Relaxed structures: Mg2Hg3Te5

Biaxial strain was applied to Mg2Hg3Te5 in the (001) plane. Positive strain is tensile. The atoms and the rest of the lattice relaxed, so that the only stress is the imposed one.

Mg2Hg3Te5 (I-4m2), relaxed in HSE06 (VASP):
{"group": "I-4m2", "cell": {"a": 4.626, "c": 32.412}, "sites": [["Hg", "2a", 0, 0, 0], ["Hg", "4e", 0, 0, 0.1993], ["Mg", "4e", 0, 0, 0.4004], ["Te", "2d", 0, 0.5, 0.75], ["Te", "4f", 0, 0.5, 0.1481], ["Te", "4f", 0, 0.5, 0.5511]]}

Mg2Hg3Te5 (I-4m2), -0.8% biaxial strain in the (001) plane, relaxed in HSE06 (VASP):
{"group": "I-4m2", "cell": {"a": 4.59, "c": 32.752}, "sites": [["Hg", "2a", 0, 0, 0], ["Hg", "4e", 0, 0, 0.1993], ["Mg", "4e", 0, 0, 0.4004], ["Te", "2d", 0, 0.5, 0.75], ["Te", "4f", 0, 0.5, 0.1482], ["Te", "4f", 0, 0.5, 0.551]]}

Mg2Hg3Te5 (I-4m2), -0.8% biaxial strain in the (001) plane, relaxed in PBEsol (VASP):
{"group": "I-4m2", "cell": {"a": 4.577, "c": 32.411}, "sites": [["Hg", "2b", 0, 0, 0.5], ["Hg", "4e", 0, 0, 0.3005], ["Mg", "4e", 0, 0, 0.0997], ["Te", "2c", 0, 0.5, 0.25], ["Te", "4f", 0, 0.5, 0.0508], ["Te", "4f", 0, 0.5, 0.6485]]}

Mg2Hg3Te5 (I-4m2), -0.8% biaxial strain in the (001) plane, relaxed in r2SCAN (VASP):
{"group": "I-4m2", "cell": {"a": 4.605, "c": 32.666}, "sites": [["Hg", "2a", 0, 0, 0], ["Hg", "4e", 0, 0, 0.1992], ["Mg", "4e", 0, 0, 0.4005], ["Te", "2d", 0, 0.5, 0.75], ["Te", "4f", 0, 0.5, 0.1478], ["Te", "4f", 0, 0.5, 0.5512]]}

Mg2Hg3Te5 (I-4m2), +0.8% biaxial strain in the (001) plane, relaxed in HSE06 (VASP):
{"group": "I-4m2", "cell": {"a": 4.664, "c": 32.063}, "sites": [["Hg", "2b", 0, 0, 0.5], ["Hg", "4e", 0, 0, 0.3008], ["Mg", "4e", 0, 0, 0.0995], ["Te", "2c", 0, 0.5, 0.25], ["Te", "4f", 0, 0.5, 0.0511], ["Te", "4f", 0, 0.5, 0.648]]}

Mg2Hg3Te5 (I-4m2), +0.8% biaxial strain in the (001) plane, relaxed in PBEsol (VASP):
{"group": "I-4m2", "cell": {"a": 4.651, "c": 31.678}, "sites": [["Hg", "2b", 0, 0, 0.5], ["Hg", "4e", 0, 0, 0.3006], ["Mg", "4e", 0, 0, 0.0997], ["Te", "2c", 0, 0.5, 0.25], ["Te", "4f", 0, 0.5, 0.0509], ["Te", "4f", 0, 0.5, 0.6484]]}

Mg2Hg3Te5 (I-4m2), +0.8% biaxial strain in the (001) plane, relaxed in r2SCAN (VASP):
{"group": "I-4m2", "cell": {"a": 4.679, "c": 31.943}, "sites": [["Hg", "2a", 0, 0, 0], ["Hg", "4e", 0, 0, 0.1991], ["Mg", "4e", 0, 0, 0.4005], ["Te", "2d", 0, 0.5, 0.75], ["Te", "4f", 0, 0.5, 0.1477], ["Te", "4f", 0, 0.5, 0.5514]]}

Mg2Hg3Te5 (I-4m2), +1.6% biaxial strain in the (001) plane, relaxed in HSE06 (VASP):
{"group": "I-4m2", "cell": {"a": 4.701, "c": 31.711}, "sites": [["Hg", "2b", 0, 0, 0.5], ["Hg", "4e", 0, 0, 0.3008], ["Mg", "4e", 0, 0, 0.0995], ["Te", "2c", 0, 0.5, 0.25], ["Te", "4f", 0, 0.5, 0.0511], ["Te", "4f", 0, 0.5, 0.648]]}

Mg2Hg3Te5 (I-4m2), +1.6% biaxial strain in the (001) plane, relaxed in PBEsol (VASP):
{"group": "I-4m2", "cell": {"a": 4.688, "c": 31.303}, "sites": [["Hg", "2b", 0, 0, 0.5], ["Hg", "4e", 0, 0, 0.3006], ["Mg", "4e", 0, 0, 0.0996], ["Te", "2c", 0, 0.5, 0.25], ["Te", "4f", 0, 0.5, 0.051], ["Te", "4f", 0, 0.5, 0.6483]]}

Mg2Hg3Te5 (I-4m2), +1.6% biaxial strain in the (001) plane, relaxed in r2SCAN (VASP):
{"group": "I-4m2", "cell": {"a": 4.716, "c": 31.573}, "sites": [["Hg", "2a", 0, 0, 0], ["Hg", "4e", 0, 0, 0.1991], ["Mg", "4e", 0, 0, 0.4005], ["Te", "2d", 0, 0.5, 0.75], ["Te", "4f", 0, 0.5, 0.1476], ["Te", "4f", 0, 0.5, 0.5514]]}

Mg2Hg3Te5 (I-4m2), +1.6% biaxial strain in the (001) plane, other dimensions held, relaxed in HSE06 (VASP):
{"group": "I-4m2", "cell": {"a": 4.701, "c": 32.411}, "sites": [["Hg", "2a", 0, 0, 0], ["Hg", "4e", 0, 0, 0.1993], ["Mg", "4e", 0, 0, 0.4004], ["Te", "2d", 0, 0.5, 0.75], ["Te", "4f", 0, 0.5, 0.1482], ["Te", "4f", 0, 0.5, 0.551]]}

Mg2Hg3Te5 (I-4m2), +1.6% biaxial strain in the (001) plane, other dimensions held, relaxed in PBEsol (VASP):
{"group": "I-4m2", "cell": {"a": 4.688, "c": 32.048}, "sites": [["Hg", "2b", 0, 0, 0.5], ["Hg", "4e", 0, 0, 0.3005], ["Mg", "4e", 0, 0, 0.0997], ["Te", "2c", 0, 0.5, 0.25], ["Te", "4f", 0, 0.5, 0.0508], ["Te", "4f", 0, 0.5, 0.6486]]}

Mg2Hg3Te5 (I-4m2), +1.6% biaxial strain in the (001) plane, other dimensions held, relaxed in r2SCAN (VASP):
{"group": "I-4m2", "cell": {"a": 4.716, "c": 32.308}, "sites": [["Hg", "2b", 0, 0, 0.5], ["Hg", "4e", 0, 0, 0.3008], ["Mg", "4e", 0, 0, 0.0995], ["Te", "2c", 0, 0.5, 0.25], ["Te", "4f", 0, 0.5, 0.0513], ["Te", "4f", 0, 0.5, 0.6478]]}
